Relaxed structures: CeScSb

Films of CeScSb were cut with (001) or (100) faces. Each has the bulk's composition, and bare surfaces. The in-plane lattice was held at the bulk's, and all atoms relaxed.

The (001) surface of CeScSb (I4/mmm), 8.1 Å film, spin-polarized, relaxed in PBEsol:
6
Lattice="4.4038 0 0 0 4.4038 0 0 0 18.6555" pbc="T T F"
Ce 2.202 2.202 6.619
Sb 0 0 7.243
Sc 2.202 0 9.328
Sc 0 2.202 9.328
Sb 0 0 11.412
Ce 2.202 2.202 12.037

The (100) surface of CeScSb (I4/mmm), 8.8 Å film, spin-polarized, relaxed in PBEsol:
24
Lattice="4.4038 0 0 0 16.2464 0 0 0 19.6052" pbc="T T F"
Sc 0 0 6.354
Sb 2.202 2.026 6.519
Sc 0 8.123 6.472
Sb 2.202 14.22 6.519
Ce 2.202 5.279 6.57
Ce 2.202 10.967 6.57
Sc 2.202 8.123 8.647
Sc 2.202 0 8.697
Ce 0 2.828 8.724
Sb 0 6.057 8.686
Sb 0 10.189 8.686
Ce 0 13.418 8.724
Sb 2.202 2.066 10.919
Ce 2.202 5.295 10.881
Sc 0 8.123 10.909
Ce 2.202 10.951 10.881
Sb 2.202 14.18 10.919
Sc 0 0 10.959
Ce 0 2.844 13.035
Ce 0 13.403 13.035
Sc 2.202 0 13.134
Sb 0 6.097 13.086
Sb 0 10.149 13.086
Sc 2.202 8.123 13.251
